Relaxed structures: ZrSiC2

A uniaxial stress strained ZrSiC2 along [0001]. Positive strain is tensile. Indices refer to the conventional cell of the ordered crystal (R3m). The atoms and the rest of the lattice relaxed, so that the only stress is the imposed one.

ZrSiC2 (R3m), +0.75% uniaxial strain along [0001], relaxed in PBEsol (Quantum ESPRESSO):
{"group": "R3m", "cell": {"a": 3.279, "c": 17.007}, "sites": [["C", "3a", 0, 0, 0.5119], ["C", "3a", 0, 0, 0.9907], ["Si", "3a", 0, 0, 0.6239], ["Zr", "3a", 0, 0, 0.1234]]}

ZrSiC2 (R3m), +1.5% uniaxial strain along [0001], relaxed in PBEsol (Quantum ESPRESSO):
{"group": "R3m", "cell": {"a": 3.274, "c": 17.134}, "sites": [["C", "3a", 0, 0, 0.5121], ["C", "3a", 0, 0, 0.9907], ["Si", "3a", 0, 0, 0.6239], ["Zr", "3a", 0, 0, 0.1233]]}

ZrSiC2 (R3m), +2.25% uniaxial strain along [0001], relaxed in PBEsol (Quantum ESPRESSO):
{"group": "R3m", "cell": {"a": 3.268, "c": 17.26}, "sites": [["C", "3a", 0, 0, 0.0093], ["C", "3a", 0, 0, 0.4877], ["Si", "3a", 0, 0, 0.3762], ["Zr", "3a", 0, 0, 0.8768]]}

ZrSiC2 (R3m), +2.25% uniaxial strain along [0001], other dimensions held, relaxed in PBEsol (Quantum ESPRESSO):
{"group": "R3m", "cell": {"a": 3.286, "c": 17.26}, "sites": [["C", "3a", 0, 0, 0.5121], ["C", "3a", 0, 0, 0.9908], ["Si", "3a", 0, 0, 0.6237], ["Zr", "3a", 0, 0, 0.1234]]}
